Crystal record: YCo3Ni4O12 (Im-3)

The starting structure is that of YFe4Cu3O12 (Im-3), with Cu replaced by Co, and Fe replaced by Ni.

VASP relaxed the atoms and the lattice in PBE+U, with PBE PAW potentials (O, Co, Ni_pv, Y_sv), a 520 eV cutoff, Gaussian smearing of 0.05 eV, U = 3.32 eV on Co d, U = 6.2 eV on Ni d and 5×5×5 k-points along the computed cell's own vectors. r2SCAN was run once at that geometry, with no U, from the same starting spins. The spins are collinear and spin–orbit coupling is left out, so no moment has an orbital part. An atom's moment is the part within a sphere round it, so the atoms' moments needn't add up to the cell's. In a test, such moments on V to Ni lay typically 0.2 to 0.4 μB from measured ordered moments. In a test, a search of spin orders like the one below ended with antiparallel spins for three in four known antiferromagnets, and with parallel ones for seven in eight ferromagnets.

Computing times, on virtual CPUs of a shared Intel Xeon server
Method | k-points | Work | Runs | Total CPU time
PBE+U (VASP) | 5×5×5 | 1 cell of 20 atoms, relaxed | 15 | 10 h
r2SCAN (VASP) | 5×5×5 | 1 cell of 20 atoms, fixed geometry | 1 | 35 min
A total includes any relaxation, mostly from another method's geometry, and further runs for band edges, spin states, other properties or references, whose cells and meshes can differ.

In a metal, r2SCAN tends to overstate moments. The PBE+U formation energy is against the pure elements, each relaxed by the same method but with no U on Co or Ni. It includes the fitted corrections of Wang et al. (2021) that the Materials Project uses: −0.687 eV for each O, −1.638 eV for each Co and −2.541 eV for each Ni. In a test on known compounds, such values lay typically 0.05 eV per atom from measured enthalpies, and over 0.18 in one case of ten. It doesn't show whether the crystal is stable against other compounds.

The crystal is cubic (Im-3). Its 20-atom cell in JSON:
{"lattice_angstrom": [[-3.6489, 3.6489, 3.6489], [3.6489, -3.6489, 3.6489], [3.6489, 3.6489, -3.6489]], "species": ["O", "O", "O", "O", "O", "O", "O", "O", "O", "O", "O", "O", "Co", "Co", "Co", "Ni", "Ni", "Ni", "Ni", "Y"], "fractional": [[0.1691, 0.8587, 0.6896], [0.8309, 0.1413, 0.3104], [0.8309, 0.5205, 0.6896], [0.1691, 0.4795, 0.3104], [0.8587, 0.6896, 0.1691], [0.1413, 0.3104, 0.8309], [0.5205, 0.6896, 0.8309], [0.4795, 0.3104, 0.1691], [0.6896, 0.1691, 0.8587], [0.3104, 0.8309, 0.1413], [0.6896, 0.8309, 0.5205], [0.3104, 0.1691, 0.4795], [0.5, 0.0, 0.5], [0.0, 0.5, 0.5], [0.5, 0.5, 0.0], [0.0, 0.5, 0.0], [0.5, 0.5, 0.5], [0.0, 0.0, 0.5], [0.5, 0.0, 0.0], [0.0, 0.0, 0.0]]}

Spin moments in μB, in the same order of atoms:
PBE+U: 0.11 0.11 0.11 0.11 0.11 0.11 0.11 0.11 0.11 0.11 0.11 0.11 2.02 2.02 2.02 −1.44 −1.44 −1.44 −1.44 0.04
r2SCAN: 0.05 0.05 0.05 0.05 0.05 0.05 0.05 0.05 0.05 0.05 0.05 0.05 1.91 1.91 1.91 −1.11 −1.11 −1.11 −1.11 0.03

Net spin moment of the 20-atom cell: PBE+U gives 2.00 μB, r2SCAN gives 2.00 μB
Formation energy: PBE+U gives −1.434 eV/atom
Volume: PBE+U gives 9.72 Å³ per atom

In PBE+U the state given has antiparallel spins that don't cancel, and no gap or one of under 0.1 eV. Its spins started with sizes of 0.6 μB on Co and 1 μB on Ni. The crystal was first relaxed from a start with parallel spins, and two other patterns of signs were then tried at that geometry. The lower lay 17 meV per atom of Co or Ni below the first state, so it was relaxed in its turn and is the one given. The first had parallel spins, with a net moment of 10.00 μB for this cell. An order that wasn't tried may lie lower. The relaxation kept the symmetry of the atoms and their starting spins. Any distortions of under 0.02 Å were then averaged out.